Relaxed structures: ZnS

Hydrostatic pressure was applied to ZnS. The atoms and the lattice relaxed at each pressure.

ZnS (F-43m), at 2.5 GPa, relaxed in PBEsol (VASP):
{"group": "F-43m", "cell": {"a": 5.306}, "sites": [["S", "4c", 0.25, 0.25, 0.25], ["Zn", "4a", 0, 0, 0]]}

ZnS (F-43m), at 2.5 GPa, relaxed in LDA (CP2K):
{"group": "F-43m", "cell": {"a": 5.262}, "sites": [["S", "4c", 0.25, 0.25, 0.25], ["Zn", "4a", 0, 0, 0]]}

ZnS (F-43m), at 5 GPa, relaxed in PBEsol (VASP):
{"group": "F-43m", "cell": {"a": 5.26}, "sites": [["S", "4c", 0.25, 0.25, 0.25], ["Zn", "4a", 0, 0, 0]]}

ZnS (F-43m), at 5 GPa, relaxed in LDA (CP2K):
{"group": "F-43m", "cell": {"a": 5.219}, "sites": [["S", "4c", 0.25, 0.25, 0.25], ["Zn", "4a", 0, 0, 0]]}

ZnS (F-43m), at 7.5 GPa, relaxed in PBEsol (VASP):
{"group": "F-43m", "cell": {"a": 5.219}, "sites": [["S", "4c", 0.25, 0.25, 0.25], ["Zn", "4a", 0, 0, 0]]}

ZnS (F-43m), at 7.5 GPa, relaxed in LDA (CP2K):
{"group": "F-43m", "cell": {"a": 5.181}, "sites": [["S", "4c", 0.25, 0.25, 0.25], ["Zn", "4a", 0, 0, 0]]}

ZnS (F-43m), at 10 GPa, relaxed in PBEsol (VASP):
{"group": "F-43m", "cell": {"a": 5.181}, "sites": [["S", "4c", 0.25, 0.25, 0.25], ["Zn", "4a", 0, 0, 0]]}

ZnS (F-43m), at 10 GPa, relaxed in LDA (Quantum ESPRESSO):
{"group": "F-43m", "cell": {"a": 5.132}, "sites": [["S", "4c", 0.25, 0.25, 0.25], ["Zn", "4a", 0, 0, 0]]}
